Trigonal W3Ta3Co7 from first principles

W3Ta3Co7 was modelled from W3Mo3Co7 (R3m; itself made from Mo6Co7 by substitution) by replacing Mo by Ta.

Method
We optimised the atoms and lattice with plane-wave PBEsol in VASP, keeping the symmetry. We then ran LAK (VASP) on the result. For comparison we relaxed it with the machine-learned potential PET-OMat-S.

Computing times, on virtual CPUs of a shared server
Method | k-points | One run
PBEsol (VASP) | 7×7×7 | 1.9 min on 8 CPUs
LAK (VASP) | 7×7×7 | 8.4 min on 4 CPUs
PET-OMat-S | n/a | under 1 s on 1 CPU
One run is the wall time to compute the 13-atom cell from scratch, at fixed geometry with those k-points, plus any analysis of its bands, orbitals and charges, which differs between methods.

The density of states is a broadened average over interpolated bands, and can be 20% or more from the value at the Fermi level itself. The properties listed below are for a state with no moment on Co.

Structure
The crystal is trigonal (R3m). Its primitive cell in extended XYZ format, in Å:
13
Lattice="0 4.1115 -2.3738 0 0 -4.7475 -8.5035 -1.3705 2.3738" pbc="T T T"
Co -1.937 3.428 -3.557
Co -6.569 1.369 0
Co -8.503 2.741 -4.748
Co -1.937 1.367 -4.748
Co -6.569 -0.684 -1.186
Co -6.569 -0.684 1.186
Co -1.937 3.428 -5.938
Ta -4.211 0 0
Ta -4.284 2.741 -4.748
Ta -8.179 1.37 -2.374
W -0.341 1.37 -2.374
W -5.501 1.37 -2.374
W -2.985 1.37 -2.374

Stability
At 0 K, PET-OMat-S finds no imaginary vibration in a supercell of 52 atoms.

Properties
Formation energy (eV/atom): PBEsol gives −0.187, PET-OMat-S gives −0.146
Volume per atom (Å³): PBEsol gives 12.77, PET-OMat-S gives 13.22
Bulk modulus (GPa): PET-OMat-S gives 234
Density of states within 0.4 eV of E_F (states/eV per atom): PBEsol gives 1.15, LAK gives 1.02

It has no band gap in PBEsol, and the states at the Fermi level are mainly Co d.